Relaxed structures: Be2Cd3Se2Te3

In Be2Cd3Se2Te3, every Cd atom was replaced by Mg, Zn or Hg. Each began in the structure of Be2Cd3Se2Te3, and the atoms and the lattice relaxed within its symmetry.

Be2Cd3Se2Te3 (R3m), unstable to distortion according to a learned potential, relaxed in r2SCAN (VASP):
{"group": "R3m", "cell": {"a": 4.242, "c": 53.266}, "sites": [["Be", "3a", 0, 0, 0.0002], ["Be", "3a", 0, 0, 0.8022], ["Cd", "3a", 0, 0, 0.1963], ["Cd", "3a", 0, 0, 0.3998], ["Cd", "3a", 0, 0, 0.5975], ["Se", "3a", 0, 0, 0.1466], ["Se", "3a", 0, 0, 0.5484], ["Te", "3a", 0, 0, 0.3473], ["Te", "3a", 0, 0, 0.757], ["Te", "3a", 0, 0, 0.9546]]}

Be2Cd3Se2Te3 (R3m), unstable to distortion according to a learned potential, relaxed in PBEsol (VASP):
{"group": "R3m", "cell": {"a": 4.203, "c": 52.785}, "sites": [["Be", "3a", 0, 0, 0.0004], ["Be", "3a", 0, 0, 0.8025], ["Cd", "3a", 0, 0, 0.1962], ["Cd", "3a", 0, 0, 0.3997], ["Cd", "3a", 0, 0, 0.5975], ["Se", "3a", 0, 0, 0.1464], ["Se", "3a", 0, 0, 0.5484], ["Te", "3a", 0, 0, 0.3472], ["Te", "3a", 0, 0, 0.757], ["Te", "3a", 0, 0, 0.9547]]}

Be2Mg3Se2Te3 (R3m), relaxed in PBEsol (VASP):
{"group": "R3m", "cell": {"a": 4.142, "c": 52.443}, "sites": [["Be", "3a", 0, 0, 0.8032], ["Be", "3a", 0, 0, 0.9995], ["Mg", "3a", 0, 0, 0.1969], ["Mg", "3a", 0, 0, 0.4003], ["Mg", "3a", 0, 0, 0.5964], ["Se", "3a", 0, 0, 0.1479], ["Se", "3a", 0, 0, 0.5478], ["Te", "3a", 0, 0, 0.3472], ["Te", "3a", 0, 0, 0.7573], ["Te", "3a", 0, 0, 0.9534]]}

Be2Zn3Se2Te3 (R3m), relaxed in r2SCAN (VASP):
{"group": "R3m", "cell": {"a": 4.074, "c": 49.986}, "sites": [["Be", "3a", 0, 0, 0.0006], ["Be", "3a", 0, 0, 0.1963], ["Se", "3a", 0, 0, 0.4522], ["Se", "3a", 0, 0, 0.8506], ["Te", "3a", 0, 0, 0.0494], ["Te", "3a", 0, 0, 0.2451], ["Te", "3a", 0, 0, 0.6516], ["Zn", "3a", 0, 0, 0.4035], ["Zn", "3a", 0, 0, 0.5992], ["Zn", "3a", 0, 0, 0.8014]]}

Be2Zn3Se2Te3 (R3m), relaxed in PBEsol (VASP):
{"group": "R3m", "cell": {"a": 4.045, "c": 49.671}, "sites": [["Be", "3a", 0, 0, 0.0005], ["Be", "3a", 0, 0, 0.1962], ["Se", "3a", 0, 0, 0.4523], ["Se", "3a", 0, 0, 0.8509], ["Te", "3a", 0, 0, 0.0492], ["Te", "3a", 0, 0, 0.245], ["Te", "3a", 0, 0, 0.6517], ["Zn", "3a", 0, 0, 0.4035], ["Zn", "3a", 0, 0, 0.5993], ["Zn", "3a", 0, 0, 0.8015]]}

Be2Hg3Se2Te3 (R3m), unstable to distortion according to a learned potential, relaxed in PBEsol (VASP):
{"group": "R3m", "cell": {"a": 4.221, "c": 52.937}, "sites": [["Be", "3a", 0, 0, 0.0008], ["Be", "3a", 0, 0, 0.8024], ["Hg", "3a", 0, 0, 0.1957], ["Hg", "3a", 0, 0, 0.3993], ["Hg", "3a", 0, 0, 0.5976], ["Se", "3a", 0, 0, 0.1458], ["Se", "3a", 0, 0, 0.5487], ["Te", "3a", 0, 0, 0.3473], ["Te", "3a", 0, 0, 0.7571], ["Te", "3a", 0, 0, 0.9553]]}

Be2Mg3Se2Te3 (R3m), held on the lattice of Be2Cd3Se2Te3, relaxed in r2SCAN (VASP):
{"group": "R3m", "cell": {"a": 4.242, "c": 53.267}, "sites": [["Be", "3a", 0, 0, 0.8028], ["Be", "3a", 0, 0, 0.9991], ["Mg", "3a", 0, 0, 0.1975], ["Mg", "3a", 0, 0, 0.4008], ["Mg", "3a", 0, 0, 0.5966], ["Se", "3a", 0, 0, 0.1485], ["Se", "3a", 0, 0, 0.5479], ["Te", "3a", 0, 0, 0.3474], ["Te", "3a", 0, 0, 0.7568], ["Te", "3a", 0, 0, 0.9527]]}

Be2Mg3Se2Te3 (R3m), held on the lattice of Be2Cd3Se2Te3, relaxed in PBEsol (VASP):
{"group": "R3m", "cell": {"a": 4.203, "c": 52.785}, "sites": [["Be", "3a", 0, 0, 0.8031], ["Be", "3a", 0, 0, 0.9994], ["Mg", "3a", 0, 0, 0.1972], ["Mg", "3a", 0, 0, 0.4005], ["Mg", "3a", 0, 0, 0.5966], ["Se", "3a", 0, 0, 0.148], ["Se", "3a", 0, 0, 0.5478], ["Te", "3a", 0, 0, 0.3472], ["Te", "3a", 0, 0, 0.7571], ["Te", "3a", 0, 0, 0.9532]]}
